Relaxed structures: NbN

Hydrostatic pressure was applied to NbN. The atoms and the lattice relaxed at each pressure.

NbN (P-6m2), at 2.5 GPa, relaxed in PBE (VASP):
{"group": "P-6m2", "cell": {"a": 2.952, "c": 2.874}, "sites": [["N", "1a", 0, 0, 0], ["Nb", "1d", "1/3", "2/3", 0.5]]}

NbN (P-6m2), at 5 GPa, relaxed in PBE (VASP):
{"group": "P-6m2", "cell": {"a": 2.944, "c": 2.868}, "sites": [["N", "1a", 0, 0, 0], ["Nb", "1d", "1/3", "2/3", 0.5]]}

NbN (P-6m2), at 10 GPa, relaxed in PBE (VASP):
{"group": "P-6m2", "cell": {"a": 2.928, "c": 2.856}, "sites": [["N", "1a", 0, 0, 0], ["Nb", "1d", "1/3", "2/3", 0.5]]}
